Relaxed structures: Fe2AlO4

In Fe2AlO4, every Fe atom was replaced by Co or Ni. Each began in the structure of Fe2AlO4, and the atoms and the lattice relaxed within its symmetry.

Co2AlO4 (Fd-3m), spin-polarized, relaxed in PBEsol (Quantum ESPRESSO):
{"group": "Fd-3m", "origin": 2, "cell": {"a": 8.145}, "sites": [["Al", "8b", 0.125, 0.125, 0.625], ["Co", "16c", 0, 0, 0], ["O", "32e", 0.0013, 0.0013, 0.2487]]}

Ni2AlO4 (Fd-3m), spin-polarized, relaxed in PBEsol (Quantum ESPRESSO):
{"group": "Fd-3m", "origin": 2, "cell": {"a": 8.059}, "sites": [["Al", "8b", 0.125, 0.125, 0.625], ["Ni", "16c", 0, 0, 0], ["O", "32e", 0.0042, 0.0042, 0.2458]]}
